Crystal record: PtNi3GeSi3 (Pm)

The starting structure is that of NiSi (Pnma), with 1/4 of the Si replaced by Ge and 1/4 of the Ni replaced by Pt in one ordered arrangement.

The geometry is from PBE (420 eV cutoff) under symmetry constraints. Values from the machine-learned potential PET-OMat-S follow a separate relaxation.

Computing times, on virtual CPUs of a shared Intel Xeon (Granite Rapids) server
Method | k-points | One run
PBE | 7×10×6 | 2.4 min on 2 CPUs
r2SCAN | 7×10×6 | 6.7 min on 1 CPU
PET-OMat-S | n/a | under 1 s on 1 CPU
One run is the wall time to compute the 8-atom cell from scratch, at fixed geometry with those k-points, plus any analysis of its bands, orbitals and charges, which differs between methods.

The density of states is a broadened average over interpolated bands, and can be 20% or more from the value at the Fermi level itself. The properties listed below are for a state with no moment on Ni.

The crystal is monoclinic (Pm). Its primitive cell in JSON:
{"lattice_angstrom": [[5.3316, 0.0, -0.0059], [0.0, 3.452, 0.0], [-0.0064, 0.0, 5.8324]], "species": ["Si", "Si", "Si", "Ni", "Ni", "Ni", "Ge", "Pt"], "fractional": [[0.8261, 0.5, 0.5921], [0.1703, 0.0, 0.4274], [0.6927, 0.0, 0.0726], [0.5125, 0.0, 0.6909], [0.9985, 0.0, 0.8037], [0.9927, 0.5, 0.1948], [0.3085, 0.5, 0.9033], [0.4987, 0.5, 0.3152]]}

Formation energy (eV/atom): PBE gives −0.490, PET-OMat-S gives −0.467
Volume per atom (Å³): PBE gives 13.42, PET-OMat-S gives 13.35
Bulk modulus (GPa): PET-OMat-S gives 157
Density of states at E_F (states/eV per atom): PBE gives 0.32

It has no band gap in PBE.

At 0 K, PET-OMat-S finds no imaginary vibration in a supercell of 32 atoms.